Relaxed structures: MgGa2

In MgGa2, every Mg atom was replaced by Al or In. Each began in the structure of MgGa2, and the atoms and the lattice relaxed within its symmetry.

MgGa2 (Fd-3m), relaxed in r2SCAN+D3(BJ) (GPAW):
{"group": "Fd-3m", "origin": 2, "cell": {"a": 7.584}, "sites": [["Ga", "16d", 0, 0, 0.5], ["Mg", "8a", 0.125, 0.125, 0.125]]}

MgGa2 (Fd-3m), relaxed in MS-B86bl (VASP):
{"group": "Fd-3m", "origin": 2, "cell": {"a": 7.734}, "sites": [["Ga", "16d", 0, 0, 0.5], ["Mg", "8a", 0.125, 0.125, 0.125]]}

AlGa2 (Fd-3m), unstable to distortion according to a learned potential, relaxed in r2SCAN (VASP):
{"group": "Fd-3m", "origin": 2, "cell": {"a": 7.539}, "sites": [["Al", "8a", 0.125, 0.125, 0.125], ["Ga", "16d", 0, 0, 0.5]]}

AlGa2 (Fd-3m), unstable to distortion according to a learned potential, relaxed in PBEsol (VASP):
{"group": "Fd-3m", "origin": 2, "cell": {"a": 7.557}, "sites": [["Al", "8a", 0.125, 0.125, 0.125], ["Ga", "16d", 0, 0, 0.5]]}

AlGa2 (Fd-3m), unstable to distortion according to a learned potential, relaxed in r2SCAN+D3(BJ) (GPAW):
{"group": "Fd-3m", "origin": 2, "cell": {"a": 7.514}, "sites": [["Al", "8a", 0.125, 0.125, 0.125], ["Ga", "16d", 0, 0, 0.5]]}

AlGa2 (Fd-3m), unstable to distortion according to a learned potential, relaxed in MS-B86bl (VASP):
{"group": "Fd-3m", "origin": 2, "cell": {"a": 7.529}, "sites": [["Al", "8a", 0.125, 0.125, 0.125], ["Ga", "16d", 0, 0, 0.5]]}

InGa2 (Fd-3m), relaxed in r2SCAN+D3(BJ) (GPAW):
{"group": "Fd-3m", "origin": 2, "cell": {"a": 7.892}, "sites": [["Ga", "16d", 0, 0, 0.5], ["In", "8a", 0.125, 0.125, 0.125]]}

InGa2 (Fd-3m), relaxed in MS-B86bl (VASP):
{"group": "Fd-3m", "origin": 2, "cell": {"a": 7.949}, "sites": [["Ga", "16d", 0, 0, 0.5], ["In", "8a", 0.125, 0.125, 0.125]]}

InGa2 (Fd-3m), held on the lattice of MgGa2, relaxed in r2SCAN (VASP):
{"group": "Fd-3m", "origin": 2, "cell": {"a": 7.606}, "sites": [["Ga", "16d", 0, 0, 0.5], ["In", "8a", 0.125, 0.125, 0.125]]}

InGa2 (Fd-3m), held on the lattice of MgGa2, relaxed in PBEsol (VASP):
{"group": "Fd-3m", "origin": 2, "cell": {"a": 7.623}, "sites": [["Ga", "16d", 0, 0, 0.5], ["In", "8a", 0.125, 0.125, 0.125]]}

InGa2 (Fd-3m), held on the lattice of MgGa2, relaxed in r2SCAN+D3(BJ) (GPAW):
{"group": "Fd-3m", "origin": 2, "cell": {"a": 7.584}, "sites": [["Ga", "16d", 0, 0, 0.5], ["In", "8a", 0.125, 0.125, 0.125]]}

InGa2 (Fd-3m), held on the lattice of MgGa2, relaxed in MS-B86bl (VASP):
{"group": "Fd-3m", "origin": 2, "cell": {"a": 7.734}, "sites": [["Ga", "16d", 0, 0, 0.5], ["In", "8a", 0.125, 0.125, 0.125]]}
